Relaxed structures: NbRuIr2

In NbRuIr2, every Ir atom was replaced by Cu, Zn or Pt. Each began in the structure of NbRuIr2, and the atoms and the lattice relaxed within its symmetry.

NbRuIr2 (P4/mmm), relaxed in LDA (Quantum ESPRESSO):
{"group": "P4/mmm", "cell": {"a": 3.841, "c": 3.862}, "sites": [["Ir", "2e", 0, 0.5, 0.5], ["Nb", "1a", 0, 0, 0], ["Ru", "1c", 0.5, 0.5, 0]]}

NbRuIr2 (P4/mmm), relaxed in TM (VASP):
{"group": "P4/mmm", "cell": {"a": 3.871, "c": 3.897}, "sites": [["Ir", "2e", 0, 0.5, 0.5], ["Nb", "1a", 0, 0, 0], ["Ru", "1c", 0.5, 0.5, 0]]}

NbRuIr2 (P4/mmm), relaxed in HISS+SOC (our DFT code):
{"group": "P4/mmm", "cell": {"a": 3.847, "c": 3.882}, "sites": [["Ir", "2e", 0, 0.5, 0.5], ["Nb", "1a", 0, 0, 0], ["Ru", "1c", 0.5, 0.5, 0]]}

NbRuCu2 (P4/mmm), relaxed in PBEsol (our DFT code):
{"group": "P4/mmm", "cell": {"a": 3.628, "c": 4.071}, "sites": [["Cu", "2e", 0, 0.5, 0.5], ["Nb", "1a", 0, 0, 0], ["Ru", "1c", 0.5, 0.5, 0]]}

NbRuCu2 (P4/mmm), relaxed in LDA (Quantum ESPRESSO):
{"group": "P4/mmm", "cell": {"a": 3.601, "c": 4.022}, "sites": [["Cu", "2e", 0, 0.5, 0.5], ["Nb", "1a", 0, 0, 0], ["Ru", "1c", 0.5, 0.5, 0]]}

NbRuCu2 (P4/mmm), relaxed in SCAN (VASP):
{"group": "P4/mmm", "cell": {"a": 3.659, "c": 4.049}, "sites": [["Cu", "2e", 0, 0.5, 0.5], ["Nb", "1a", 0, 0, 0], ["Ru", "1c", 0.5, 0.5, 0]]}

NbRuCu2 (P4/mmm), relaxed in HISS+SOC (our DFT code):
{"group": "P4/mmm", "cell": {"a": 3.592, "c": 4.202}, "sites": [["Cu", "2e", 0, 0.5, 0.5], ["Nb", "1a", 0, 0, 0], ["Ru", "1c", 0.5, 0.5, 0]]}

NbRuCu2 (P4/mmm), relaxed in HSE06 (our DFT code):
{"group": "P4/mmm", "cell": {"a": 3.601, "c": 4.213}, "sites": [["Cu", "2e", 0, 0.5, 0.5], ["Nb", "1a", 0, 0, 0], ["Ru", "1c", 0.5, 0.5, 0]]}

NbRuZn2 (P4/mmm), unstable to distortion according to a learned potential, relaxed in PBEsol (our DFT code):
{"group": "P4/mmm", "cell": {"a": 3.706, "c": 4.222}, "sites": [["Nb", "1a", 0, 0, 0], ["Ru", "1c", 0.5, 0.5, 0], ["Zn", "2e", 0, 0.5, 0.5]]}

NbRuZn2 (P4/mmm), unstable to distortion according to a learned potential, relaxed in LDA (Quantum ESPRESSO):
{"group": "P4/mmm", "cell": {"a": 3.675, "c": 4.172}, "sites": [["Nb", "1a", 0, 0, 0], ["Ru", "1c", 0.5, 0.5, 0], ["Zn", "2e", 0, 0.5, 0.5]]}

NbRuZn2 (P4/mmm), unstable to distortion according to a learned potential, relaxed in SCAN (VASP):
{"group": "P4/mmm", "cell": {"a": 3.716, "c": 4.242}, "sites": [["Nb", "1a", 0, 0, 0], ["Ru", "1c", 0.5, 0.5, 0], ["Zn", "2e", 0, 0.5, 0.5]]}

NbRuZn2 (P4/mmm), unstable to distortion according to a learned potential, relaxed in HISS+SOC (our DFT code):
{"group": "P4/mmm", "cell": {"a": 3.7, "c": 4.287}, "sites": [["Nb", "1a", 0, 0, 0], ["Ru", "1c", 0.5, 0.5, 0], ["Zn", "2e", 0, 0.5, 0.5]]}

NbRuZn2 (P4/mmm), unstable to distortion according to a learned potential, relaxed in HSE06 (our DFT code):
{"group": "P4/mmm", "cell": {"a": 3.71, "c": 4.306}, "sites": [["Nb", "1a", 0, 0, 0], ["Ru", "1c", 0.5, 0.5, 0], ["Zn", "2e", 0, 0.5, 0.5]]}

NbRuPt2 (P4/mmm), relaxed in TM (VASP):
{"group": "P4/mmm", "cell": {"a": 3.853, "c": 4.039}, "sites": [["Nb", "1a", 0, 0, 0], ["Pt", "2e", 0, 0.5, 0.5], ["Ru", "1c", 0.5, 0.5, 0]]}

NbRuPt2 (P4/mmm), relaxed in SCAN (VASP):
{"group": "P4/mmm", "cell": {"a": 3.835, "c": 4.028}, "sites": [["Nb", "1a", 0, 0, 0], ["Pt", "2e", 0, 0.5, 0.5], ["Ru", "1c", 0.5, 0.5, 0]]}

NbRuPt2 (P4/mmm), relaxed in HISS+SOC (our DFT code):
{"group": "P4/mmm", "cell": {"a": 3.826, "c": 4.035}, "sites": [["Nb", "1a", 0, 0, 0], ["Pt", "2e", 0, 0.5, 0.5], ["Ru", "1c", 0.5, 0.5, 0]]}

NbRuCu2 (P4/mmm), held on the lattice of NbRuIr2, relaxed in r2SCAN (our DFT code):
{"group": "P4/mmm", "cell": {"a": 3.881, "c": 3.905}, "sites": [["Cu", "2e", 0, 0.5, 0.5], ["Nb", "1a", 0, 0, 0], ["Ru", "1c", 0.5, 0.5, 0]]}

NbRuCu2 (P4/mmm), held on the lattice of NbRuIr2, relaxed in PBEsol (our DFT code):
{"group": "P4/mmm", "cell": {"a": 3.862, "c": 3.885}, "sites": [["Cu", "2e", 0, 0.5, 0.5], ["Nb", "1a", 0, 0, 0], ["Ru", "1c", 0.5, 0.5, 0]]}

NbRuCu2 (P4/mmm), held on the lattice of NbRuIr2, relaxed in LDA (Quantum ESPRESSO):
{"group": "P4/mmm", "cell": {"a": 3.841, "c": 3.862}, "sites": [["Cu", "2e", 0, 0.5, 0.5], ["Nb", "1a", 0, 0, 0], ["Ru", "1c", 0.5, 0.5, 0]]}

NbRuCu2 (P4/mmm), held on the lattice of NbRuIr2, relaxed in SCAN (VASP):
{"group": "P4/mmm", "cell": {"a": 3.848, "c": 3.88}, "sites": [["Cu", "2e", 0, 0.5, 0.5], ["Nb", "1a", 0, 0, 0], ["Ru", "1c", 0.5, 0.5, 0]]}

NbRuCu2 (P4/mmm), held on the lattice of NbRuIr2, relaxed in HISS+SOC (our DFT code):
{"group": "P4/mmm", "cell": {"a": 3.847, "c": 3.88}, "sites": [["Cu", "2e", 0, 0.5, 0.5], ["Nb", "1a", 0, 0, 0], ["Ru", "1c", 0.5, 0.5, 0]]}

NbRuCu2 (P4/mmm), held on the lattice of NbRuIr2, relaxed in HSE06 (our DFT code):
{"group": "P4/mmm", "cell": {"a": 3.858, "c": 3.89}, "sites": [["Cu", "2e", 0, 0.5, 0.5], ["Nb", "1a", 0, 0, 0], ["Ru", "1c", 0.5, 0.5, 0]]}
